Relaxed structures: LiMgPtSn

Films of LiMgPtSn with (110) faces were cut to different thicknesses. Each has the bulk's composition, and bare surfaces. The in-plane lattice was held at the bulk's, and all atoms relaxed.

The (110) surface of LiMgPtSn (F-43m), 4.5 Å film, relaxed in PBEsol (VASP):
8
Lattice="6.4155 0 0 0 4.5364 0 0 0 15.2684" pbc="T T F"
Li 4.687 0 6.308
Sn 3.099 2.268 6.442
Mg 0.18 2.268 6.465
Pt 1.658 0 6.817
Pt 4.866 2.268 8.451
Mg 3.388 0 8.803
Sn 6.307 0 8.826
Li 1.479 2.268 8.96

The (110) surface of LiMgPtSn (F-43m), 6.8 Å film, relaxed in PBEsol (VASP):
12
Lattice="6.4155 0 0 0 4.5364 0 0 0 17.5367" pbc="T T F"
Li 4.625 0 6.012
Sn 3.15 2.268 6.41
Mg 0.095 2.268 6.516
Pt 1.687 0 6.733
Mg 3.341 0 8.768
Sn 6.343 0 8.768
Li 1.666 2.268 8.768
Pt 4.819 2.268 8.768
Pt 1.687 0 10.803
Mg 0.095 2.268 11.021
Sn 3.15 2.268 11.127
Li 4.625 0 11.524

The (110) surface of LiMgPtSn (F-43m), 9.1 Å film, relaxed in PBEsol (VASP):
16
Lattice="6.4155 0 0 0 4.5364 0 0 0 19.8051" pbc="T T F"
Li 4.438 0 5.478
Sn 3.239 2.268 6.438
Mg 0.042 2.268 6.512
Pt 1.711 0 6.697
Mg 3.344 0 8.703
Sn 6.369 0 8.657
Li 1.69 2.268 8.791
Pt 4.83 2.268 8.924
Pt 1.623 0 10.881
Li 4.897 0 11.014
Mg 0.136 2.268 11.102
Sn 3.161 2.268 11.148
Pt 4.918 2.268 13.108
Mg 3.249 0 13.293
Sn 0.031 0 13.368
Li 1.23 2.268 14.327
